Relaxed structures: ZrP2O6F2

Sheets with different numbers of (0001) layers were taken from layered ZrP2O6F2, stacked as in the bulk. Indices refer to the conventional cell of the ordered crystal (P-3m1). Each sheet stands free in vacuum, and its atoms and in-plane lattice relaxed.

ZrP2O6F2 (P-3m1), relaxed in rVV10 (our DFT code):
{"group": "P-3m1", "cell": {"a": 5.516, "c": 5.798}, "sites": [["F", "2d", "1/3", "2/3", 0.453], ["O", "6i", 0.1792, 0.3585, 0.7945], ["P", "2d", "1/3", "2/3", 0.725], ["Zr", "1a", 0, 0, 0]]}

ZrP2O6F2 (P-3m1), relaxed in r2SCAN+D3(BJ) (our DFT code):
{"group": "P-3m1", "cell": {"a": 5.46, "c": 5.806}, "sites": [["F", "2d", "1/3", "2/3", 0.461], ["O", "6i", 0.1796, 0.3593, 0.7969], ["P", "2d", "1/3", "2/3", 0.7276], ["Zr", "1a", 0, 0, 0]]}

ZrP2O6F2 (P-3m1), relaxed in r2SCAN+D3(BJ)-ATM (our DFT code):
{"group": "P-3m1", "cell": {"a": 5.46, "c": 5.859}, "sites": [["F", "2d", "1/3", "2/3", 0.4656], ["O", "6i", 0.1796, 0.3593, 0.7986], ["P", "2d", "1/3", "2/3", 0.7297], ["Zr", "1a", 0, 0, 0]]}

ZrP2O6F2 (P-3m1), relaxed in vdW-DF2 (SIESTA) (doubtful: it relaxed to a cell whose proportions differ from the given one's by over 8%):
{"group": "P-3m1", "cell": {"a": 5.573, "c": 5.601}, "sites": [["F", "2d", "1/3", "2/3", 0.4259], ["O", "6i", 0.1786, 0.3572, 0.7852], ["P", "2d", "1/3", "2/3", 0.715], ["Zr", "1a", 0, 0, 0]]}

A sheet of ZrP2O6F2 (P-3m1), 1 layer, relaxed in HSE06+D3 (VASP):
11
Lattice="5.4266 0 0 -2.7133 4.6995 0 0 0 19.343" pbc="T T F"
F 2.713 1.567 6.531
P 2.713 1.567 8.069
O 1.462 0.844 8.485
O 3.964 0.844 8.485
O 2.713 3.011 8.485
Zr 0 0 9.672
O 0 1.688 10.858
O -1.251 3.855 10.858
O 1.251 3.855 10.858
P 0 3.133 11.274
F 0 3.133 12.812

A sheet of ZrP2O6F2 (P-3m1), 1 layer, relaxed in rVV10 (our DFT code):
11
Lattice="5.4978 0 0 -2.7489 4.7612 0 0 0 19.343" pbc="T T F"
F 2.749 1.587 6.484
P 2.749 1.587 8.05
O 1.476 0.852 8.469
O 4.022 0.852 8.469
O 2.749 3.057 8.469
Zr 0 0 9.672
O 0 1.705 10.874
O -1.273 3.909 10.874
O 1.273 3.909 10.874
P 0 3.174 11.293
F 0 3.174 12.859

A sheet of ZrP2O6F2 (P-3m1), 1 layer, relaxed in r2SCAN+D3(BJ) (our DFT code):
11
Lattice="5.4476 0 0 -2.7238 4.7178 0 0 0 19.343" pbc="T T F"
F 2.724 1.573 6.529
P 2.724 1.573 8.068
O 1.466 0.847 8.483
O 3.981 0.847 8.483
O 2.724 3.025 8.483
Zr 0 0 9.672
O 0 1.693 10.86
O -1.257 3.871 10.86
O 1.257 3.871 10.86
P 0 3.145 11.275
F 0 3.145 12.814

A sheet of ZrP2O6F2 (P-3m1), 1 layer, relaxed in r2SCAN+D3(BJ)-ATM (our DFT code):
11
Lattice="5.4488 0 0 -2.7244 4.7188 0 0 0 19.343" pbc="T T F"
F 2.724 1.573 6.529
P 2.724 1.573 8.069
O 1.467 0.847 8.484
O 3.982 0.847 8.484
O 2.724 3.025 8.484
Zr 0 0 9.672
O 0 1.694 10.859
O -1.258 3.872 10.859
O 1.258 3.872 10.859
P 0 3.146 11.274
F 0 3.146 12.814

A sheet of ZrP2O6F2 (P-3m1), 1 layer, relaxed in vdW-DF2 (SIESTA):
11
Lattice="5.5378 0 0 -2.7689 4.7959 0 0 0 19.343" pbc="T T F"
F 2.769 1.599 6.43
P 2.769 1.599 8.036
O 1.479 0.854 8.45
O 4.059 0.854 8.45
O 2.769 3.088 8.45
Zr 0 0 9.672
O 0 1.708 10.893
O -1.29 3.942 10.893
O 1.29 3.942 10.893
P 0 3.197 11.307
F 0 3.197 12.913

A sheet of ZrP2O6F2 (P-3m1), 2 layers, relaxed in HSE06+D3 (VASP):
22
Lattice="5.4312 0 0 -2.7156 4.7036 0 0 0 25.1395" pbc="T T F"
F 2.716 1.568 6.351
P 2.716 1.568 7.889
O 1.464 0.845 8.304
O 3.967 0.845 8.304
O 2.716 3.013 8.304
Zr 0 0 9.488
O 0 1.69 10.671
O -1.252 3.858 10.671
O 1.252 3.858 10.671
P 0 3.136 11.078
F 2.716 1.568 12.518
F 0 3.136 12.622
P 2.716 1.568 14.062
O 1.464 0.845 14.469
O 3.967 0.845 14.469
O 2.716 3.013 14.469
Zr 0 0 15.651
O 0 1.691 16.835
O -1.252 3.858 16.835
O 1.252 3.858 16.835
P 0 3.136 17.25
F 0 3.136 18.789

A sheet of ZrP2O6F2 (P-3m1), 2 layers, relaxed in rVV10 (our DFT code):
22
Lattice="5.5036 0 0 -2.7518 4.7663 0 0 0 25.1395" pbc="T T F"
F 2.752 1.589 6.43
P 2.752 1.589 7.997
O 1.479 0.854 8.414
O 4.025 0.854 8.414
O 2.752 3.059 8.414
Zr 0 0 9.613
O 0 1.707 10.813
O -1.274 3.913 10.813
O 1.274 3.913 10.813
P 0 3.178 11.219
F 2.752 1.589 12.344
F 0 3.178 12.796
P 2.752 1.589 13.92
O 1.478 0.853 14.327
O 4.026 0.853 14.327
O 2.752 3.06 14.327
Zr 0 0 15.526
O 0 1.707 16.726
O -1.273 3.913 16.726
O 1.273 3.913 16.726
P 0 3.178 17.143
F 0 3.178 18.71

A sheet of ZrP2O6F2 (P-3m1), 2 layers, relaxed in r2SCAN+D3(BJ) (our DFT code):
22
Lattice="5.4517 0 0 -2.7258 4.7213 0 0 0 25.1395" pbc="T T F"
F 2.726 1.574 6.482
P 2.726 1.574 8.022
O 1.468 0.848 8.436
O 3.984 0.848 8.436
O 2.726 3.026 8.436
Zr 0 0 9.622
O 0 1.695 10.807
O -1.258 3.874 10.807
O 1.258 3.874 10.807
P 0 3.148 11.212
F 2.726 1.574 12.38
F 0 3.148 12.76
P 2.726 1.574 13.927
O 1.468 0.847 14.333
O 3.984 0.847 14.333
O 2.726 3.027 14.333
Zr 0 0 15.518
O 0 1.695 16.704
O -1.258 3.874 16.704
O 1.258 3.874 16.704
P 0 3.148 17.117
F 0 3.148 18.658

A sheet of ZrP2O6F2 (P-3m1), 2 layers, relaxed in r2SCAN+D3(BJ)-ATM (our DFT code):
22
Lattice="5.454 0 0 -2.727 4.7233 0 0 0 25.1395" pbc="T T F"
F 2.727 1.574 6.486
P 2.727 1.574 8.025
O 1.469 0.848 8.439
O 3.985 0.848 8.439
O 2.727 3.027 8.439
Zr 0 0 9.624
O 0 1.696 10.808
O -1.258 3.875 10.808
O 1.258 3.875 10.808
P 0 3.149 11.213
F 2.727 1.574 12.379
F 0 3.149 12.76
P 2.727 1.574 13.927
O 1.469 0.848 14.332
O 3.985 0.848 14.332
O 2.727 3.027 14.332
Zr 0 0 15.516
O 0 1.696 16.701
O -1.258 3.875 16.701
O 1.258 3.875 16.701
P 0 3.149 17.114
F 0 3.149 18.654

A sheet of ZrP2O6F2 (P-3m1), 2 layers, relaxed in vdW-DF2 (SIESTA):
22
Lattice="5.5523 0 0 -2.7761 4.8084 0 0 0 25.1395" pbc="T T F"
F 2.776 1.603 6.5
P 2.776 1.603 8.106
O 1.485 0.857 8.517
O 4.067 0.857 8.517
O 2.776 3.094 8.517
Zr 0 0 9.731
O 0 1.714 10.946
O -1.292 3.951 10.946
O 1.292 3.951 10.946
P 0 3.206 11.343
F 2.776 1.603 12.177
F 0 3.206 12.962
P 2.776 1.603 13.796
O 1.484 0.857 14.194
O 4.068 0.857 14.194
O 2.776 3.094 14.194
Zr 0 0 15.408
O 0 1.714 16.622
O -1.291 3.951 16.622
O 1.291 3.951 16.622
P 0 3.206 17.034
F 0 3.206 18.64

A sheet of ZrP2O6F2 (P-3m1), 3 layers, relaxed in HSE06+D3 (VASP):
33
Lattice="5.4318 0 0 -2.7159 4.704 0 0 0 30.936" pbc="T T F"
F 2.716 1.568 6.18
P 2.716 1.568 7.718
O 1.464 0.845 8.133
O 3.968 0.845 8.133
O 2.716 3.013 8.133
Zr 0 0 9.318
O 0 1.691 10.5
O -1.252 3.859 10.5
O 1.252 3.859 10.5
P 0 3.136 10.908
F 2.716 1.568 12.335
F 0 3.136 12.452
P 2.716 1.568 13.879
O 1.464 0.845 14.286
O 3.968 0.845 14.286
O 2.716 3.014 14.286
Zr 0 0 15.468
O 0 1.69 16.65
O -1.252 3.859 16.65
O 1.252 3.859 16.65
P 0 3.136 17.057
F 2.716 1.568 18.484
F 0 3.136 18.601
P 2.716 1.568 20.028
O 1.464 0.845 20.436
O 3.968 0.845 20.436
O 2.716 3.014 20.436
Zr 0 0 21.618
O 0 1.691 22.803
O -1.252 3.859 22.803
O 1.252 3.859 22.803
P 0 3.136 23.218
F 0 3.136 24.756

A sheet of ZrP2O6F2 (P-3m1), 3 layers, relaxed in rVV10 (our DFT code):
33
Lattice="5.5052 0 0 -2.7526 4.7676 0 0 0 30.936" pbc="T T F"
F 2.753 1.589 6.375
P 2.753 1.589 7.942
O 1.479 0.854 8.359
O 4.026 0.854 8.359
O 2.753 3.06 8.359
Zr 0 0 9.558
O 0 1.707 10.757
O -1.274 3.914 10.757
O 1.274 3.914 10.757
P 0 3.178 11.163
F 2.753 1.589 12.288
F 0 3.178 12.74
P 2.753 1.589 13.864
O 1.478 0.854 14.27
O 4.027 0.854 14.27
O 2.753 3.061 14.27
Zr 0 0 15.468
O 0 1.707 16.666
O -1.274 3.914 16.666
O 1.274 3.914 16.666
P 0 3.178 17.072
F 2.753 1.589 18.196
F 0 3.178 18.648
P 2.753 1.589 19.773
O 1.479 0.854 20.179
O 4.027 0.854 20.179
O 2.753 3.06 20.179
Zr 0 0 21.378
O 0 1.708 22.577
O -1.273 3.914 22.577
O 1.273 3.914 22.577
P 0 3.178 22.994
F 0 3.178 24.561

A sheet of ZrP2O6F2 (P-3m1), 3 layers, relaxed in r2SCAN+D3(BJ) (our DFT code):
33
Lattice="5.4523 0 0 -2.7262 4.7219 0 0 0 30.936" pbc="T T F"
F 2.726 1.574 6.428
P 2.726 1.574 7.968
O 1.468 0.848 8.382
O 3.984 0.848 8.382
O 2.726 3.027 8.382
Zr 0 0 9.568
O 0 1.695 10.753
O -1.258 3.874 10.753
O 1.258 3.874 10.753
P 0 3.148 11.158
F 2.726 1.574 12.331
F 0 3.148 12.706
P 2.726 1.574 13.879
O 1.468 0.847 14.284
O 3.985 0.847 14.284
O 2.726 3.027 14.284
Zr 0 0 15.468
O 0 1.695 16.652
O -1.258 3.874 16.652
O 1.258 3.874 16.652
P 0 3.148 17.057
F 2.726 1.574 18.23
F 0 3.148 18.605
P 2.726 1.574 19.778
O 1.468 0.847 20.183
O 3.984 0.847 20.183
O 2.726 3.027 20.183
Zr 0 0 21.368
O 0 1.695 22.554
O -1.258 3.874 22.554
O 1.258 3.874 22.554
P 0 3.148 22.968
F 0 3.148 24.508

A sheet of ZrP2O6F2 (P-3m1), 3 layers, relaxed in r2SCAN+D3(BJ)-ATM (our DFT code):
33
Lattice="5.4558 0 0 -2.7279 4.7248 0 0 0 30.936" pbc="T T F"
F 2.728 1.575 6.45
P 2.728 1.575 7.99
O 1.47 0.849 8.404
O 3.986 0.849 8.404
O 2.728 3.028 8.404
Zr 0 0 9.587
O 0 1.697 10.77
O -1.258 3.876 10.77
O 1.258 3.876 10.77
P 0 3.15 11.175
F 2.728 1.575 12.334
F 0 3.15 12.723
P 2.728 1.575 13.882
O 1.469 0.848 14.286
O 3.986 0.848 14.286
O 2.728 3.028 14.286
Zr 0 0 15.468
O 0 1.697 16.65
O -1.258 3.876 16.65
O 1.258 3.876 16.65
P 0 3.15 17.054
F 2.728 1.575 18.213
F 0 3.15 18.602
P 2.728 1.575 19.761
O 1.469 0.848 20.166
O 3.986 0.848 20.166
O 2.728 3.028 20.166
Zr 0 0 21.349
O 0 1.697 22.532
O -1.258 3.876 22.532
O 1.258 3.876 22.532
P 0 3.15 22.946
F 0 3.15 24.486

A sheet of ZrP2O6F2 (P-3m1), 3 layers, relaxed in vdW-DF2 (SIESTA):
33
Lattice="5.5595 0 0 -2.7797 4.8146 0 0 0 30.936" pbc="T T F"
F 2.78 1.605 6.598
P 2.78 1.605 8.204
O 1.488 0.859 8.615
O 4.072 0.859 8.615
O 2.78 3.097 8.615
Zr 0 0 9.825
O 0 1.718 11.036
O -1.292 3.956 11.036
O 1.292 3.956 11.036
P 0 3.21 11.433
F 2.78 1.605 12.245
F 0 3.21 13.052
P 2.78 1.605 13.864
O 1.488 0.859 14.259
O 4.072 0.859 14.259
O 2.78 3.097 14.259
Zr 0 0 15.468
O 0 1.718 16.677
O -1.292 3.956 16.677
O 1.292 3.956 16.677
P 0 3.21 17.072
F 2.78 1.605 17.884
F 0 3.21 18.691
P 2.78 1.605 19.503
O 1.488 0.859 19.9
O 4.072 0.859 19.9
O 2.78 3.097 19.9
Zr 0 0 21.111
O 0 1.718 22.321
O -1.292 3.956 22.321
O 1.292 3.956 22.321
P 0 3.21 22.732
F 0 3.21 24.338
